Relaxed structures: Sr3Pt4Zn4

One point defect at a time was put into Sr3Pt4Zn4: Zn vacancy (3-fold site); Zn-on-Pt antisite (3-fold site). The perfect cell has 33 atoms. Its lattice was held, and the atoms relaxed.

Sr3Pt4Zn4 (Immm), relaxed in r2SCAN:
{"group": "Immm", "cell": {"a": 4.266, "b": 4.317, "c": 26.036}, "sites": [["Pt", "4i", 0, 0, 0.449], ["Pt", "4j", 0, 0.5, 0.3036], ["Sr", "2a", 0, 0, 0], ["Sr", "4j", 0, 0.5, 0.1475], ["Zn", "4i", 0, 0, 0.2502], ["Zn", "4j", 0, 0.5, 0.4002]]}

Sr3Pt4Zn4 (Immm), relaxed in PBEsol:
{"group": "Immm", "cell": {"a": 4.209, "b": 4.287, "c": 25.947}, "sites": [["Pt", "4i", 0, 0, 0.4494], ["Pt", "4j", 0, 0.5, 0.3043], ["Sr", "2a", 0, 0, 0], ["Sr", "4j", 0, 0.5, 0.1474], ["Zn", "4i", 0, 0, 0.2504], ["Zn", "4j", 0, 0.5, 0.4006]]}

A neutral Zn vacancy (3-fold site) in Sr3Pt4Zn4 (Immm), 33-atom cell, relaxed in r2SCAN:
32
Lattice="-4.2664 -4.3166 0 -8.5328 4.3166 0 2.1332 2.1583 -13.0182" pbc="T T T"
Sr -6.451 2.149 -12.951
Sr -10.615 2.168 -12.951
Pt 0.032 0.232 -11.76
Pt -4.298 4.085 -11.76
Pt -4.266 0 -11.739
Zn -4.22 2.067 -10.357
Zn -0.047 2.249 -10.357
Sr -6.4 4.317 -9.268
Sr -2.025 -0.063 -9.209
Sr -6.507 0.063 -9.209
Pt -4.269 -2.152 -7.876
Pt -8.533 2.158 -7.861
Pt -4.264 2.152 -7.876
Zn -8.549 0.001 -6.518
Zn -4.266 0 -6.516
Zn -10.663 2.144 -6.503
Zn -6.403 2.172 -6.503
Zn -2.133 2.158 -6.501
Zn -8.517 4.316 -6.518
Pt -6.406 0.004 -5.108
Pt -2.127 -0.004 -5.108
Pt -6.4 4.317 -5.093
Sr -4.253 -2.159 -3.855
Sr -4.28 2.159 -3.855
Sr -8.533 2.158 -3.838
Zn -10.666 0 -2.59
Zn -6.423 -0.006 -2.593
Zn -2.11 0.006 -2.593
Pt -6.4 -2.158 -1.328
Pt -10.654 2.151 -1.345
Pt -6.412 2.165 -1.345
Sr -4.266 0 0

A neutral Zn vacancy (3-fold site) in Sr3Pt4Zn4 (Immm), 33-atom cell, relaxed in PBEsol:
32
Lattice="-4.2088 -4.2874 0 -8.4174 4.2872 0 2.1044 2.1437 -12.9735" pbc="T T T"
Sr -10.481 2.145 -12.894
Sr -6.353 2.142 -12.894
Pt -4.209 0 -11.702
Pt 0.019 0.185 -11.701
Pt -4.228 4.103 -11.701
Zn -4.143 2.066 -10.336
Zn -0.066 2.221 -10.336
Sr -6.313 4.287 -9.251
Sr -2.018 -0.066 -9.179
Sr -6.4 0.066 -9.179
Pt -4.206 -2.15 -7.862
Pt -8.417 2.144 -7.921
Pt -4.212 2.15 -7.862
Zn -8.438 0.027 -6.511
Zn -4.209 0 -6.504
Zn -10.495 2.124 -6.483
Zn -2.104 2.144 -6.47
Zn -6.34 2.163 -6.483
Zn -8.397 4.26 -6.511
Pt -6.323 0.01 -5.081
Pt -2.094 -0.01 -5.081
Pt -6.313 4.287 -5.057
Sr -4.194 -2.147 -3.846
Sr -8.417 2.144 -3.803
Sr -4.224 2.147 -3.846
Zn -10.522 0 -2.561
Zn -6.334 -0.003 -2.576
Zn -2.083 0.003 -2.576
Pt -6.313 -2.144 -1.316
Pt -10.513 2.14 -1.316
Pt -6.321 2.148 -1.316
Sr -4.209 0 -0.001

A neutral Zn-on-Pt antisite (3-fold site) in Sr3Pt4Zn4 (Immm), 33-atom cell, relaxed in r2SCAN:
33
Lattice="-4.2664 -4.3166 0 -8.5328 4.3166 0 2.1332 2.1583 -13.0182" pbc="T T T"
Sr -2.155 -2.067 -12.992
Sr -2.112 2.067 -12.992
Sr -6.4 2.158 -12.935
Pt -4.295 -0.023 -11.69
Pt -8.505 4.339 -11.69
Pt -4.266 4.317 -11.725
Zn -4.248 2.145 -10.433
Zn -8.551 2.172 -10.433
Zn 0 2.158 -10.394
Sr -6.391 0.005 -9.172
Sr -2.133 0 -9.159
Sr -6.408 4.312 -9.172
Pt -4.266 -2.158 -7.893
Pt -8.535 2.151 -7.923
Pt -4.264 2.166 -7.923
Zn -8.533 0 -6.524
Zn -4.279 0.007 -6.52
Zn -10.665 2.142 -6.515
Zn -6.4 2.158 -6.522
Zn -2.134 2.175 -6.515
Zn -8.52 4.31 -6.52
Pt -6.405 0.009 -5.1
Pt -2.133 0 -5.138
Pt -6.394 4.308 -5.1
Sr -4.244 2.149 -3.912
Sr -8.555 2.167 -3.912
Sr -4.266 -2.158 -3.842
Zn -10.631 0.025 -2.591
Zn -6.435 -0.025 -2.591
Zn -2.133 0 -2.621
Pt -6.487 -2.176 -1.331
Pt -10.578 2.176 -1.331
Zn -6.4 2.158 -1.215

A neutral Zn-on-Pt antisite (3-fold site) in Sr3Pt4Zn4 (Immm), 33-atom cell, relaxed in PBEsol:
33
Lattice="-4.2088 -4.2874 0 -8.4174 4.2872 0 2.1044 2.1437 -12.9735" pbc="T T T"
Sr -2.124 -2.05 -12.947
Sr -6.313 2.144 -12.886
Sr -2.084 2.05 -12.947
Pt -4.241 -0.021 -11.661
Pt -8.385 4.308 -11.661
Pt -4.209 4.287 -11.692
Zn -4.188 2.131 -10.406
Zn 0 2.144 -10.371
Zn -8.438 2.156 -10.406
Sr -6.306 0.006 -9.143
Sr -2.104 0 -9.13
Sr -6.32 4.282 -9.143
Pt -4.209 -2.144 -7.884
Pt -8.422 2.137 -7.911
Pt -4.204 2.15 -7.911
Zn -8.417 0 -6.507
Zn -4.222 0.006 -6.503
Zn -10.522 2.126 -6.485
Zn -6.313 2.144 -6.496
Zn -2.104 2.161 -6.485
Zn -8.404 4.281 -6.503
Pt -6.319 0.011 -5.066
Pt -2.104 0 -5.102
Pt -6.307 4.276 -5.066
Sr -4.185 2.133 -3.901
Sr -8.441 2.154 -3.901
Sr -4.209 -2.144 -3.822
Zn -10.48 0.019 -2.572
Zn -6.355 -0.019 -2.572
Zn -2.104 0 -2.598
Pt -6.41 -2.157 -1.317
Pt -10.425 2.157 -1.317
Zn -6.313 2.144 -1.214
